Relaxed structures: Au2AgIn

In Au2AgIn, every Ag atom was replaced by Cu, Pd or Sn. Each began in the structure of Au2AgIn, and the atoms and the lattice relaxed within its symmetry.

Au2AgIn (P3m1), relaxed in PBEsol (our DFT code):
{"group": "P3m1", "cell": {"a": 3.04, "c": 9.112}, "sites": [["Ag", "1a", 0, 0, 0.9958], ["Au", "1a", 0, 0, 0.5023], ["Au", "1c", "2/3", "1/3", 0.751], ["In", "1b", "1/3", "2/3", 0.2509]]}

Au2AgIn (P3m1), relaxed in LDA (GPAW):
{"group": "P3m1", "cell": {"a": 3.017, "c": 9.008}, "sites": [["Ag", "1a", 0, 0, 0.9977], ["Au", "1a", 0, 0, 0.5002], ["Au", "1c", "2/3", "1/3", 0.7525], ["In", "1b", "1/3", "2/3", 0.2496]]}

Au2AgIn (P3m1), relaxed in r2SCAN (our DFT code):
{"group": "P3m1", "cell": {"a": 3.099, "c": 9.091}, "sites": [["Ag", "1a", 0, 0, 0.9954], ["Au", "1a", 0, 0, 0.5017], ["Au", "1c", "2/3", "1/3", 0.7504], ["In", "1b", "1/3", "2/3", 0.2525]]}

Au2CuIn (P3m1), unstable to distortion according to a learned potential, relaxed in LDA (GPAW):
{"group": "P3m1", "cell": {"a": 2.992, "c": 8.567}, "sites": [["Au", "1a", 0, 0, 0.4994], ["Au", "1c", "2/3", "1/3", 0.7697], ["Cu", "1a", 0, 0, 0.9979], ["In", "1b", "1/3", "2/3", 0.2331]]}

Au2CuIn (P3m1), unstable to distortion according to a learned potential, relaxed in r2SCAN (our DFT code):
{"group": "P3m1", "cell": {"a": 3.06, "c": 8.636}, "sites": [["Au", "1a", 0, 0, 0.5003], ["Au", "1c", "2/3", "1/3", 0.7697], ["Cu", "1a", 0, 0, 0.9959], ["In", "1b", "1/3", "2/3", 0.2341]]}

Au2PdIn (P3m1), relaxed in PBEsol (our DFT code):
{"group": "P3m1", "cell": {"a": 3.03, "c": 8.799}, "sites": [["Au", "1a", 0, 0, 0.4988], ["Au", "1c", "2/3", "1/3", 0.7566], ["In", "1b", "1/3", "2/3", 0.2395], ["Pd", "1a", 0, 0, 0.0051]]}

Au2PdIn (P3m1), relaxed in LDA (GPAW):
{"group": "P3m1", "cell": {"a": 3.01, "c": 8.722}, "sites": [["Au", "1a", 0, 0, 0.497], ["Au", "1c", "2/3", "1/3", 0.7575], ["In", "1b", "1/3", "2/3", 0.2391], ["Pd", "1a", 0, 0, 0.0064]]}

Au2PdIn (P3m1), relaxed in r2SCAN (our DFT code):
{"group": "P3m1", "cell": {"a": 3.111, "c": 8.662}, "sites": [["Au", "1a", 0, 0, 0.4976], ["Au", "1c", "2/3", "1/3", 0.7563], ["In", "1b", "1/3", "2/3", 0.2397], ["Pd", "1a", 0, 0, 0.0063]]}

Au2SnIn (P3m1), relaxed in LDA (GPAW):
{"group": "P3m1", "cell": {"a": 3.839, "c": 7.052}, "sites": [["Au", "1a", 0, 0, 0.5068], ["Au", "1c", "2/3", "1/3", 0.7413], ["In", "1b", "1/3", "2/3", 0.2843], ["Sn", "1a", 0, 0, 0.9677]]}

Au2SnIn (P3m1), relaxed in r2SCAN (our DFT code):
{"group": "P3m1", "cell": {"a": 3.925, "c": 7.167}, "sites": [["Au", "1a", 0, 0, 0.5086], ["Au", "1c", "2/3", "1/3", 0.741], ["In", "1b", "1/3", "2/3", 0.2863], ["Sn", "1a", 0, 0, 0.9641]]}

Au2CuIn (P3m1), held on the lattice of Au2AgIn, relaxed in PBEsol (our DFT code):
{"group": "P3m1", "cell": {"a": 3.04, "c": 9.112}, "sites": [["Au", "1a", 0, 0, 0.5045], ["Au", "1c", "2/3", "1/3", 0.7692], ["Cu", "1a", 0, 0, 0.9917], ["In", "1b", "1/3", "2/3", 0.2345]]}

Au2CuIn (P3m1), held on the lattice of Au2AgIn, relaxed in LDA (GPAW):
{"group": "P3m1", "cell": {"a": 3.016, "c": 9.008}, "sites": [["Au", "1a", 0, 0, 0.502], ["Au", "1c", "2/3", "1/3", 0.7706], ["Cu", "1a", 0, 0, 0.9943], ["In", "1b", "1/3", "2/3", 0.2332]]}

Au2CuIn (P3m1), held on the lattice of Au2AgIn, relaxed in r2SCAN (our DFT code):
{"group": "P3m1", "cell": {"a": 3.1, "c": 9.091}, "sites": [["Au", "1a", 0, 0, 0.5027], ["Au", "1c", "2/3", "1/3", 0.7713], ["Cu", "1a", 0, 0, 0.9916], ["In", "1b", "1/3", "2/3", 0.2343]]}
